Relaxed structures: MgSc2Ru4Al

One point defect at a time was put into MgSc2Ru4Al: Mg vacancy; Sc-on-Mg antisite. The perfect cell has 32 atoms. Its lattice was held, and the atoms relaxed.

MgSc2Ru4Al (P4/mmm), relaxed in r2SCAN+D3(BJ)-ATM:
{"group": "P4/mmm", "cell": {"a": 4.393, "c": 6.23}, "sites": [["Al", "1c", 0.5, 0.5, 0], ["Mg", "1b", 0, 0, 0.5], ["Ru", "4i", 0, 0.5, 0.2401], ["Sc", "1a", 0, 0, 0], ["Sc", "1d", 0.5, 0.5, 0.5]]}

A neutral Mg vacancy in MgSc2Ru4Al (P4/mmm), 32-atom cell, relaxed in r2SCAN:
{"group": "I4/mmm", "cell": {"a": 8.812, "c": 12.497}, "sites": [["Al", "8f", 0.25, 0.25, 0.25], ["Mg", "2b", 0, 0, 0.5], ["Mg", "4c", 0, 0.5, 0], ["Ru", "16n", 0, 0.239, 0.127], ["Ru", "16n", 0, 0.252, 0.3697], ["Sc", "4d", 0, 0.5, 0.25], ["Sc", "4e", 0, 0, 0.2554], ["Sc", "8h", 0.2482, 0.2482, 0.5]]}

A neutral Mg vacancy in MgSc2Ru4Al (P4/mmm), 32-atom cell, relaxed in PBEsol:
{"group": "I4/mmm", "cell": {"a": 8.763, "c": 12.425}, "sites": [["Al", "8f", 0.25, 0.25, 0.25], ["Mg", "2b", 0, 0, 0.5], ["Mg", "4c", 0, 0.5, 0], ["Ru", "16n", 0, 0.2391, 0.1263], ["Ru", "16n", 0, 0.2517, 0.3697], ["Sc", "4d", 0, 0.5, 0.25], ["Sc", "4e", 0, 0, 0.2547], ["Sc", "8h", 0.2485, 0.2485, 0.5]]}

A neutral Mg vacancy in MgSc2Ru4Al (P4/mmm), 32-atom cell, relaxed in r2SCAN+D3(BJ)-ATM:
{"group": "I4/mmm", "cell": {"a": 8.787, "c": 12.459}, "sites": [["Al", "8f", 0.25, 0.25, 0.25], ["Mg", "2b", 0, 0, 0.5], ["Mg", "4c", 0, 0.5, 0], ["Ru", "16n", 0, 0.239, 0.1265], ["Ru", "16n", 0, 0.252, 0.3698], ["Sc", "4d", 0, 0.5, 0.25], ["Sc", "4e", 0, 0, 0.2552], ["Sc", "8h", 0.2481, 0.2481, 0.5]]}

A neutral Sc-on-Mg antisite in MgSc2Ru4Al (P4/mmm), 32-atom cell, relaxed in r2SCAN:
{"group": "I4/mmm", "cell": {"a": 8.812, "c": 12.497}, "sites": [["Al", "8f", 0.25, 0.25, 0.25], ["Mg", "2b", 0, 0, 0.5], ["Mg", "4c", 0, 0.5, 0], ["Ru", "16n", 0, 0.2497, 0.37], ["Ru", "16n", 0, 0.2505, 0.1297], ["Sc", "2a", 0, 0, 0], ["Sc", "4d", 0, 0.5, 0.25], ["Sc", "4e", 0, 0, 0.2513], ["Sc", "8h", 0.2473, 0.2473, 0.5]]}

A neutral Sc-on-Mg antisite in MgSc2Ru4Al (P4/mmm), 32-atom cell, relaxed in PBEsol:
{"group": "I4/mmm", "cell": {"a": 8.763, "c": 12.425}, "sites": [["Al", "8f", 0.25, 0.25, 0.25], ["Mg", "2b", 0, 0, 0.5], ["Mg", "4c", 0, 0.5, 0], ["Ru", "16n", 0, 0.2499, 0.37], ["Ru", "16n", 0, 0.2501, 0.1295], ["Sc", "2a", 0, 0, 0], ["Sc", "4d", 0, 0.5, 0.25], ["Sc", "4e", 0, 0, 0.2514], ["Sc", "8h", 0.2472, 0.2472, 0.5]]}

A neutral Sc-on-Mg antisite in MgSc2Ru4Al (P4/mmm), 32-atom cell, relaxed in r2SCAN+D3(BJ)-ATM:
{"group": "I4/mmm", "cell": {"a": 8.787, "c": 12.459}, "sites": [["Al", "8f", 0.25, 0.25, 0.25], ["Mg", "2b", 0, 0, 0.5], ["Mg", "4c", 0, 0.5, 0], ["Ru", "16n", 0, 0.2497, 0.3702], ["Ru", "16n", 0, 0.2506, 0.1296], ["Sc", "2a", 0, 0, 0], ["Sc", "4d", 0, 0.5, 0.25], ["Sc", "4e", 0, 0, 0.2513], ["Sc", "8h", 0.2473, 0.2473, 0.5]]}
